Computed properties of Zr3Pd4In2 (P-3m1)

This crystal was built from Ti3Pd4In2 (P-3m1) by replacing Ti by Zr.

r2SCAN: meta-GGA DFT (our DFT code), gave the structure
HSE06: hybrid DFT (our DFT code), relaxed for itself
PBEsol: plane-wave DFT (our DFT code), relaxed for itself

Computing times, on virtual CPUs of a shared AMD EPYC server
Method | k-points | One run
r2SCAN (our DFT code) | 8×8×4 | 46 s on 1 CPU
PBEsol (our DFT code) | 8×8×4 | 26 s on 1 CPU
r2SCAN (our DFT code, second run) | 8×8×4 | 46 s on 1 CPU
MS-PBEl (VASP) | 8×8×4 | not given
HSE06 (our DFT code) | 8×8×4 | 70 s on 8 CPUs
One run is the wall time to compute the 9-atom cell from scratch, at fixed geometry with those k-points, plus any analysis of its bands, orbitals and charges, which differs between methods.

HSE06 tends to make a metal's bands too wide and its moments too large, so a GGA is often nearer to measurement. The density of states is a broadened average over interpolated bands, and can be 20% or more from the value at the Fermi level itself.

The crystal is trigonal (P-3m1). Its primitive cell in fractional coordinates:
a, b, c = 4.653, 4.653, 8.811 Å; α, β, γ = 90°, 90°, 120°
Zr 0 0 0
Zr 0.3333 0.6667 0.4169
Zr 0.6667 0.3333 0.5831
Pd 0 0 0.3403
Pd 0 0 0.6597
Pd 0.3333 0.6667 0.0858
Pd 0.6667 0.3333 0.9142
In 0.3333 0.6667 0.7756
In 0.6667 0.3333 0.2244

Property | Method and value
Formation energy (eV/atom) | r2SCAN gives −0.679, HSE06 gives −0.781, PBEsol gives −0.657
Volume per atom (Å³) | r2SCAN gives 18.35, HSE06 gives 18.31, PBEsol gives 17.90
Bulk modulus (GPa) | r2SCAN gives 135, PBEsol gives 141
Density of states at E_F (states/eV per atom) | r2SCAN gives 0.50, HSE06 gives 0.37, PBEsol gives 0.54
Shear modulus (GPa) | r2SCAN gives 34, PBEsol gives 35
Debye temperature from elasticity (K) | r2SCAN gives 243, PBEsol gives 246

It has no band gap in r2SCAN, and the states at the Fermi level are mainly Zr d and Pd d. It has none in HSE06 either. r2SCAN-L in the program VASP has no result, as it failed a test of convergence.

At 0 K, PBEsol finds no imaginary vibration at the zone centre.